Relaxed structures: SnGe6

One point defect at a time was put into SnGe6: Ge vacancy (site 1 of 6); Ge-on-Sn antisite; H interstitial. The perfect cell has 42 atoms. Its lattice was held, and the atoms relaxed.

SnGe6 (R-3m), relaxed in r2SCAN:
{"group": "R-3m", "cell": {"a": 4.109, "c": 70.551}, "sites": [["Ge", "6c", 0, 0, 0.0573], ["Ge", "6c", 0, 0, 0.0921], ["Ge", "6c", 0, 0, 0.1952], ["Ge", "6c", 0, 0, 0.2301], ["Ge", "6c", 0, 0, 0.339], ["Ge", "6c", 0, 0, 0.4826], ["Sn", "6c", 0, 0, 0.3765]]}

SnGe6 (R-3m), relaxed in PBEsol:
{"group": "R-3m", "cell": {"a": 4.106, "c": 70.52}, "sites": [["Ge", "6c", 0, 0, 0.0175], ["Ge", "6c", 0, 0, 0.1611], ["Ge", "6c", 0, 0, 0.2698], ["Ge", "6c", 0, 0, 0.3048], ["Ge", "6c", 0, 0, 0.4079], ["Ge", "6c", 0, 0, 0.4426], ["Sn", "6c", 0, 0, 0.1236]]}

A neutral Ge vacancy (site 1 of 6) in SnGe6 (R-3m), 42-atom cell, relaxed in r2SCAN:
41
Lattice="-6.1636 -3.5586 0 0 -7.1171 0 2.0545 1.1862 23.5171" pbc="T T T"
Ge -4.107 -4.743 0.322
Ge 0.002 -4.743 0.325
Ge -2.053 -1.186 0.325
Sn -2.055 -8.291 2.991
Sn -4.119 -4.751 2.988
Sn 0.011 -4.751 2.991
Ge -4.109 -7.116 4.024
Ge -2.055 -3.559 3.995
Ge 0.001 -0.001 4.024
Ge -4.109 -7.117 6.482
Ge -2.055 -3.559 6.464
Ge 0 0 6.482
Ge -2.055 -5.929 7.28
Ge -4.107 -2.374 7.28
Ge -0.003 -2.374 7.282
Ge -2.055 -5.93 9.756
Ge -4.108 -2.374 9.756
Ge -0.003 -2.374 9.759
Ge -2.058 -8.302 10.561
Ge -4.109 -4.745 10.561
Ge 0 -4.748 10.561
Ge -2.059 -8.302 13.04
Ge -4.109 -4.745 13.04
Ge -0.001 -4.749 13.04
Ge -4.122 -7.112 13.84
Ge -2.046 -3.554 13.837
Ge -0.002 -0.014 13.84
Ge -4.146 -7.097 16.325
Ge -2.021 -3.539 16.321
Ge -0.001 -0.042 16.325
Ge -2.055 -5.931 17.064
Ge -4.11 -2.373 17.064
Ge -0.003 -2.374 17.31
Ge -2.054 -5.925 19.526
Ge -4.103 -2.375 19.526
Sn 0.007 -4.314 20.333
Sn -1.678 -1.395 20.333
Sn 1.68 -1.403 20.336
Ge -4.123 -4.753 23.028
Ge 0.003 -4.726 23.027
Ge -2.037 -1.193 23.027

A neutral Ge vacancy (site 1 of 6) in SnGe6 (R-3m), 42-atom cell, relaxed in PBEsol:
41
Lattice="-6.1585 -3.5556 0 0 -7.1112 0 2.0528 1.1852 23.5065" pbc="T T T"
Ge -4.1 -4.738 0.292
Ge 0.002 -4.74 0.291
Ge -2.051 -1.184 0.291
Sn -2.053 -8.281 2.958
Sn -4.117 -4.747 2.96
Sn 0.014 -4.749 2.958
Ge -4.106 -7.111 4.016
Ge -2.051 -3.554 3.98
Ge 0.001 0 4.016
Ge -4.106 -7.111 6.48
Ge -2.053 -3.555 6.457
Ge 0 -0.001 6.48
Ge -2.053 -5.923 7.278
Ge -4.103 -2.372 7.278
Ge -0.003 -2.372 7.283
Ge -2.054 -5.924 9.76
Ge -4.105 -2.372 9.76
Ge -0.004 -2.373 9.768
Ge -2.058 -8.294 10.567
Ge -4.105 -4.741 10.567
Ge 0 -4.746 10.567
Ge -2.061 -8.293 13.053
Ge -4.103 -4.74 13.052
Ge -0.001 -4.749 13.053
Ge -4.123 -7.104 13.857
Ge -2.041 -3.549 13.852
Ge -0.002 -0.018 13.857
Ge -4.155 -7.088 16.346
Ge -2.012 -3.532 16.34
Ge -0.004 -0.054 16.346
Ge -2.057 -5.927 17.071
Ge -4.109 -2.374 17.071
Ge -0.007 -2.374 17.396
Ge -2.05 -5.922 19.534
Ge -4.101 -2.37 19.534
Sn 0.006 -4.275 20.283
Sn -1.647 -1.412 20.283
Sn 1.659 -1.412 20.296
Ge -4.117 -4.747 22.987
Ge 0.003 -4.721 22.978
Ge -2.034 -1.193 22.978

A neutral Ge-on-Sn antisite in SnGe6 (R-3m), 42-atom cell, relaxed in r2SCAN:
42
Lattice="-6.1636 -3.5586 0 0 -7.1171 0 2.0545 1.1862 23.5171" pbc="T T T"
Ge -2.054 -8.286 0.344
Ge -4.094 -4.753 0.344
Ge -0.015 -4.753 0.345
Sn -2.055 -8.289 3.006
Sn -4.097 -4.752 3.006
Sn -0.013 -4.752 3.007
Ge -4.117 -7.122 4.016
Ge -2.055 -3.549 4.016
Ge 0.008 -0.005 4.016
Ge -4.112 -7.119 6.475
Ge -2.055 -3.555 6.475
Ge 0.003 -0.002 6.475
Ge -4.11 -9.489 7.275
Ge -2.054 -5.93 7.266
Ge 0 -2.374 7.275
Ge -4.11 -9.489 9.746
Ge -2.053 -5.93 9.741
Ge 0 -2.374 9.746
Ge -2.055 -8.303 10.536
Ge -4.108 -4.745 10.536
Ge -0.001 -4.745 10.546
Ge -4.109 -4.745 13.006
Ge 0 -4.745 13.022
Ge -2.055 -1.186 13.006
Ge -4.103 -7.114 13.805
Ge -2.061 -3.555 13.805
Ge 0 -0.008 13.805
Ge -4.101 -7.113 16.278
Ge -2.063 -3.554 16.278
Ge 0 -0.009 16.278
Ge -4.126 -9.48 17.075
Ge -2.037 -5.921 17.074
Ge 0 -2.392 17.075
Ge -4.208 -9.433 19.54
Ge -1.956 -5.874 19.539
Ge 0 -2.486 19.54
Ge 0 -4.745 20.447
Sn -4.109 -4.745 20.462
Sn -2.055 -1.186 20.462
Ge 0 -4.745 22.97
Ge -4.109 -4.745 23.101
Ge -2.055 -1.186 23.101

A neutral Ge-on-Sn antisite in SnGe6 (R-3m), 42-atom cell, relaxed in PBEsol:
42
Lattice="-6.1585 -3.5556 0 0 -7.1112 0 2.0528 1.1852 23.5065" pbc="T T T"
Ge -2.053 -8.278 0.34
Ge -4.09 -4.75 0.34
Ge -0.016 -4.75 0.34
Sn -2.052 -8.28 2.996
Sn -4.092 -4.748 2.996
Sn -0.013 -4.748 2.998
Ge -4.114 -7.116 4.017
Ge -2.053 -3.544 4.017
Ge 0.01 -0.006 4.017
Ge -4.109 -7.113 6.477
Ge -2.054 -3.551 6.477
Ge 0.003 -0.003 6.477
Ge -4.107 -9.481 7.272
Ge -2.052 -5.925 7.262
Ge 0 -2.372 7.272
Ge -4.107 -9.481 9.745
Ge -2.051 -5.925 9.738
Ge 0 -2.372 9.745
Ge -2.053 -8.295 10.53
Ge -4.105 -4.741 10.53
Ge -0.001 -4.741 10.543
Ge -2.053 -8.296 13.002
Ge -4.105 -4.741 13.002
Ge -0.001 -4.741 13.02
Ge -4.099 -7.108 13.799
Ge -2.06 -3.551 13.799
Ge 0 -0.008 13.799
Ge -4.097 -7.106 16.272
Ge -2.061 -3.55 16.272
Ge 0 -0.01 16.272
Ge -4.122 -9.472 17.063
Ge -2.036 -5.916 17.062
Ge 0 -2.39 17.063
Ge -4.204 -9.425 19.529
Ge -1.954 -5.869 19.529
Ge 0 -2.484 19.529
Ge 0 -4.741 20.443
Sn -4.105 -4.741 20.455
Sn -2.053 -1.185 20.455
Ge 0 -4.741 22.96
Ge -4.106 -4.741 23.091
Ge -2.053 -1.185 23.091

A neutral H interstitial in SnGe6 (R-3m), 42-atom cell, relaxed in r2SCAN:
{"group": "C2/m", "cell": {"a": 7.117, "b": 12.327, "c": 23.636, "beta": 95.76}, "sites": [["Ge", "4i", 0.0187, 0.5, 0.0522], ["Ge", "4i", 0.0506, 0, 0.6753], ["Ge", "4i", 0.0876, 0, 0.7789], ["Ge", "4i", 0.1972, 0, 0.0851], ["Ge", "4i", 0.2194, 0.5, 0.4775], ["Ge", "4i", 0.2348, 0, 0.1894], ["Ge", "8j", 0.0184, 0.1665, 0.0523], ["Ge", "8j", 0.0526, 0.3326, 0.6723], ["Ge", "8j", 0.0889, 0.3334, 0.7768], ["Ge", "8j", 0.1544, 0.1711, 0.4817], ["Ge", "8j", 0.196, 0.3331, 0.0853], ["Ge", "8j", 0.2331, 0.333, 0.1898], ["H", "2d", 0, 0.5, 0.5], ["Sn", "4i", 0.1323, 0.5, 0.3668], ["Sn", "8j", 0.1269, 0.1654, 0.3692]]}

A neutral H interstitial in SnGe6 (R-3m), 42-atom cell, relaxed in PBEsol:
{"group": "C2/m", "cell": {"a": 7.111, "b": 12.317, "c": 23.626, "beta": 95.76}, "sites": [["Ge", "4i", 0.0186, 0.5, 0.0523], ["Ge", "4i", 0.0511, 0, 0.6754], ["Ge", "4i", 0.0881, 0, 0.7791], ["Ge", "4i", 0.1969, 0, 0.085], ["Ge", "4i", 0.221, 0.5, 0.4775], ["Ge", "4i", 0.2345, 0, 0.1894], ["Ge", "8j", 0.0182, 0.1665, 0.0523], ["Ge", "8j", 0.053, 0.3326, 0.6725], ["Ge", "8j", 0.0894, 0.3335, 0.7769], ["Ge", "8j", 0.1543, 0.1715, 0.4815], ["Ge", "8j", 0.1958, 0.3331, 0.0852], ["Ge", "8j", 0.2326, 0.333, 0.1898], ["H", "2d", 0, 0.5, 0.5], ["Sn", "4i", 0.1318, 0.5, 0.3669], ["Sn", "8j", 0.1265, 0.1653, 0.3692]]}
